Monoclinic BePb3S4 from first principles

This crystal was derived from MgCd3Se4 (C2/m; itself made from CdSe by substitution) by replacing Se by S, then replacing Cd by Pb, then replacing Mg by Be.

We optimised the atoms and lattice with plane-wave PBEsol in our DFT code, keeping the symmetry. For comparison we relaxed it with the hybrid HSE06 (our DFT code).

Computing times, on virtual CPUs of a shared AMD EPYC server
Method | k-points | One run
PBEsol (our DFT code) | 7×7×4 | 33 s on 1 CPU
r2SCAN (our DFT code) | 7×7×4 | 32 s on 1 CPU
DD-r2SCANH (our DFT code) | 4×4×2 | 59 s on 1 CPU
HSE06 (our DFT code) | 4×4×3 | 68 s on 1 CPU
One run is the wall time to compute the 8-atom cell from scratch, at fixed geometry with those k-points, plus any analysis of its bands, orbitals and charges, which differs between methods. One run of DD-r2SCANH (our DFT code) leaves out the run for its permittivity. Semilocal runs correct the energies, forces and stresses of HSE06 (our DFT code) for a coarse k-mesh, and a single run's time leaves them out.

An atom moved by 0.8 Å as the cell relaxed, so its bonds may not be those that it was built with. The cell's proportions changed by 25% as it relaxed. Spin-orbit coupling is left out of the properties listed below, though the crystal holds Pb. The formation energy's elemental references include the S8 molecule. The HSE06 k-mesh is coarse, which can put its gap about 0.05 eV off.

Method | Band gap (eV) | Formation energy (eV/atom) | Volume per atom (Å³) | Bulk modulus (GPa)
PBEsol | 0.87 | −0.506 | 24.72 | 30
HSE06 | 1.88 | −0.563 | 26.44 | 26

In PBEsol the gap is indirect; the valence edge is mainly S p and Pb s; the conduction edge is mainly Pb p. GAM in the program VASP disagrees on the volume per atom, giving 29.18 Å³.

At 0 K, PBEsol finds it unstable, with imaginary vibration at the zone centre (down to 78i cm⁻¹), though r2SCAN in our DFT code finds no imaginary vibration at the zone centre.

The crystal is monoclinic (C2/m). Its primitive cell in JSON:
{"lattice_angstrom": [[7.5297, -2.0971, 0.0167], [7.5297, 2.0971, 0.0167], [-1.3791, 0.0, 6.26]], "species": ["Be", "S", "S", "S", "S", "Pb", "Pb", "Pb"], "fractional": [[0.5, 0.5, 0.5], [0.1575, 0.1575, 0.34], [0.5808, 0.5808, 0.7749], [0.8425, 0.8425, 0.66], [0.4192, 0.4192, 0.2251], [0.0, 0.0, 0.0], [0.7664, 0.7664, 0.2435], [0.2336, 0.2336, 0.7565]]}